Relaxed structures: SnPb5S3TeSe2

In SnPb5S3TeSe2, every Pb atom was replaced by Zn, Cd or Hg. Each began in the structure of SnPb5S3TeSe2, and the atoms and the lattice relaxed within its symmetry.

SnZn5S3TeSe2 (Cm), unstable to distortion according to a learned potential, relaxed in PBEsol (VASP):
{"group": "Cm", "cell": {"a": 20.86, "b": 3.881, "c": 6.659, "beta": 93.5}, "sites": [["S", "2a", 0.1247, 0, 0.7908], ["S", "2a", 0.2324, 0, 0.3438], ["S", "2a", 0.464, 0, 0.8006], ["Se", "2a", 0.2995, 0.5, 0.8184], ["Se", "2a", 0.391, 0.5, 0.2954], ["Sn", "2a", 0.182, 0.5, 0.0202], ["Te", "2a", 0.0584, 0.5, 0.2786], ["Zn", "2a", 0.0224, 0, 0.8939], ["Zn", "2a", 0.1285, 0, 0.4454], ["Zn", "2a", 0.2882, 0.5, 0.4494], ["Zn", "2a", 0.3627, 0, 0.9175], ["Zn", "2a", 0.4463, 0, 0.4462]]}

SnCd5S3TeSe2 (Cm), unstable to distortion according to a learned potential, relaxed in PBEsol (VASP):
{"group": "Cm", "cell": {"a": 20.639, "b": 3.991, "c": 6.918, "beta": 109.41}, "sites": [["Cd", "2a", 0.0012, 0.5, 0.5323], ["Cd", "2a", 0.0088, 0, 0.9818], ["Cd", "2a", 0.1635, 0.5, 0.3406], ["Cd", "2a", 0.1675, 0, 0.8217], ["Cd", "2a", 0.3287, 0.5, 0.1673], ["S", "2a", 0.0854, 0.5, 0.9163], ["S", "2a", 0.2476, 0.5, 0.7442], ["S", "2a", 0.4176, 0.5, 0.5835], ["Se", "2a", 0.0836, 0, 0.4235], ["Se", "2a", 0.2434, 0, 0.2308], ["Sn", "2a", 0.3312, 0, 0.6604], ["Te", "2a", 0.4216, 0, 0.0975]]}

SnHg5S3TeSe2 (Cm), unstable to distortion according to a learned potential, relaxed in PBEsol (VASP):
{"group": "Cm", "cell": {"a": 20.619, "b": 3.991, "c": 7.326, "beta": 107.99}, "sites": [["Hg", "2a", 0.0022, 0.5, 0.5312], ["Hg", "2a", 0.166, 0, 0.5067], ["Hg", "2a", 0.3359, 0.5, 0.508], ["Hg", "2a", 0.3365, 0, 0.0162], ["Hg", "2a", 0.4952, 0.5, 0.9819], ["S", "2a", 0.0773, 0, 0.7355], ["S", "2a", 0.2487, 0, 0.1777], ["S", "2a", 0.4138, 0, 0.8203], ["Se", "2a", 0.2505, 0.5, 0.6978], ["Se", "2a", 0.4196, 0.5, 0.3159], ["Sn", "2a", 0.169, 0.5, 0.9709], ["Te", "2a", 0.0851, 0.5, 0.2379]]}

SnHg5S3TeSe2 (Cm), held on the lattice of SnPb5S3TeSe2, relaxed in r2SCAN (VASP):
{"group": "Cm", "cell": {"a": 22.508, "b": 4.314, "c": 7.549, "beta": 109.1}, "sites": [["Hg", "2a", 0.0149, 0, 0.1065], ["Hg", "2a", 0.1649, 0.5, 0.9761], ["Hg", "2a", 0.167, 0, 0.4961], ["Hg", "2a", 0.323, 0.5, 0.4385], ["Hg", "2a", 0.4641, 0, 0.4573], ["S", "2a", 0.0532, 0.5, 0.3195], ["S", "2a", 0.2852, 0.5, 0.7012], ["S", "2a", 0.3955, 0.5, 0.2683], ["Se", "2a", 0.1178, 0, 0.7506], ["Se", "2a", 0.2175, 0, 0.2437], ["Sn", "2a", 0.3393, 0, 0.9199], ["Te", "2a", 0.4575, 0, 0.8222]]}

SnHg5S3TeSe2 (Cm), held on the lattice of SnPb5S3TeSe2, relaxed in PBEsol (VASP):
{"group": "Cm", "cell": {"a": 22.178, "b": 4.27, "c": 7.363, "beta": 109.24}, "sites": [["Hg", "2a", 0.0163, 0, 0.9126], ["Hg", "2a", 0.164, 0.5, 0.3677], ["Hg", "2a", 0.1718, 0, 0.8479], ["Hg", "2a", 0.3184, 0.5, 0.2113], ["Hg", "2a", 0.4618, 0, 0.4629], ["S", "2a", 0.0559, 0.5, 0.7758], ["S", "2a", 0.2827, 0.5, 0.8636], ["S", "2a", 0.3958, 0.5, 0.5297], ["Se", "2a", 0.1141, 0, 0.4912], ["Se", "2a", 0.2226, 0, 0.2096], ["Sn", "2a", 0.3385, 0, 0.7447], ["Te", "2a", 0.4583, 0, 0.0829]]}
